Relaxed structures: Rb2HgGeSe4

In Rb2HgGeSe4, a fraction x of the Rb atoms was replaced by Cs. Every composition used one cell of 8 atoms with 2 of these sites, and the atoms and the lattice relaxed.

Rb2HgGeSe4 (I-4), relaxed in r2SCAN (our DFT code):
{"group": "I-4", "cell": {"a": 7.791, "c": 8.578}, "sites": [["Ge", "2c", 0, 0.5, 0.25], ["Hg", "2b", 0, 0, 0.5], ["Rb", "2a", 0, 0, 0], ["Rb", "2d", 0, 0.5, 0.75], ["Se", "8g", 0.1509, 0.7159, 0.3887]]}

Rb2HgGeSe4 (I-4), relaxed in LDA (GPAW):
{"group": "I-4", "cell": {"a": 7.654, "c": 8.182}, "sites": [["Ge", "2c", 0, 0.5, 0.25], ["Hg", "2b", 0, 0, 0.5], ["Rb", "2a", 0, 0, 0], ["Rb", "2d", 0, 0.5, 0.75], ["Se", "8g", 0.1569, 0.7183, 0.3909]]}

CsRbHgGeSe4 (I-4), relaxed in PBEsol (our DFT code):
{"group": "I-4", "cell": {"a": 7.907, "c": 8.373}, "sites": [["Cs", "2a", 0, 0, 0], ["Ge", "2c", 0, 0.5, 0.25], ["Hg", "2b", 0, 0, 0.5], ["Rb", "2d", 0, 0.5, 0.75], ["Se", "8g", 0.143, 0.719, 0.3909]]}

CsRbHgGeSe4 (I-4), relaxed in LDA (GPAW):
{"group": "I-4", "cell": {"a": 7.826, "c": 8.119}, "sites": [["Cs", "2a", 0, 0, 0], ["Ge", "2c", 0, 0.5, 0.25], ["Hg", "2b", 0, 0, 0.5], ["Rb", "2d", 0, 0.5, 0.75], ["Se", "8g", 0.1463, 0.72, 0.3914]]}

Cs2HgGeSe4 (I-4), relaxed in PBEsol (our DFT code):
{"group": "I-4", "cell": {"a": 7.888, "c": 8.617}, "sites": [["Cs", "2a", 0, 0, 0], ["Cs", "2d", 0, 0.5, 0.75], ["Ge", "2c", 0, 0.5, 0.25], ["Hg", "2b", 0, 0, 0.5], ["Se", "8g", 0.1426, 0.7214, 0.3848]]}

Cs2HgGeSe4 (I-4), relaxed in LDA (GPAW):
{"group": "I-4", "cell": {"a": 7.805, "c": 8.371}, "sites": [["Cs", "2a", 0, 0, 0], ["Cs", "2d", 0, 0.5, 0.75], ["Ge", "2c", 0, 0.5, 0.25], ["Hg", "2b", 0, 0, 0.5], ["Se", "8g", 0.1462, 0.7228, 0.3842]]}
